Relaxed structures: Ru2NiAl3

The amount of Fe in Ru2NiAl3 was varied, by putting it in place of one Ru atom in cells of 24 and 12 atoms. In each cell the atoms and the lattice relaxed.

Fe substituting for Ru in Ru2NiAl3 (Cmmm), 12.5% Fe, relaxed in PBEsol (VASP):
24
Lattice="2.0432 -6.1459 3.0066 2.0432 6.1459 3.0066 -4.0874 0 6.0139" pbc="T T T"
Al 0.001 -0.001 3.006
Ru 2.042 -4.17 4.503
Ru 0 -1.984 4.51
Ni -2.052 0.008 4.513
Ni 2.051 0.008 4.508
Ru 0 1.979 4.51
Ru 2.052 4.167 4.504
Al -0.024 -4.084 6.038
Al -2.043 -2.089 6.028
Al 2.043 -2.065 6.014
Al -0.001 -0.001 6.014
Al -2.068 2.06 5.993
Al 2.067 2.062 5.989
Al 0 4.081 6.013
Fe -2.044 -4.161 7.517
Ru -0.009 -1.979 7.523
Ni -2.044 0 7.517
Ni 2.043 0.004 7.517
Ru 0 1.976 7.524
Ru -2.044 4.164 7.517
Al -2.045 -2.089 9.006
Al -2.02 2.06 9.041
Al -0.001 0.027 9.053
Al 0 0.027 11.995

Fe substituting for Ru in Ru2NiAl3 (Cmmm), 25% Fe, relaxed in PBEsol (VASP):
12
Lattice="4.0757 0.0005 2.9921 -4.0757 -0.0005 2.9921 2.0371 -6.1245 0" pbc="T T T"
Al 2.036 -6.098 0.044
Ni -0.003 -6.116 1.496
Fe 2.035 -4.139 1.496
Ru 0.001 -1.993 1.496
Al 2.036 -6.098 2.948
Al -0.002 -4.075 2.999
Al 4.074 -4.075 2.985
Al -2.037 -2.082 3.011
Al 2.039 -2.082 2.973
Ni 0.001 -6.115 4.488
Ru 2.038 -4.161 4.488
Ru 0.002 -1.963 4.488
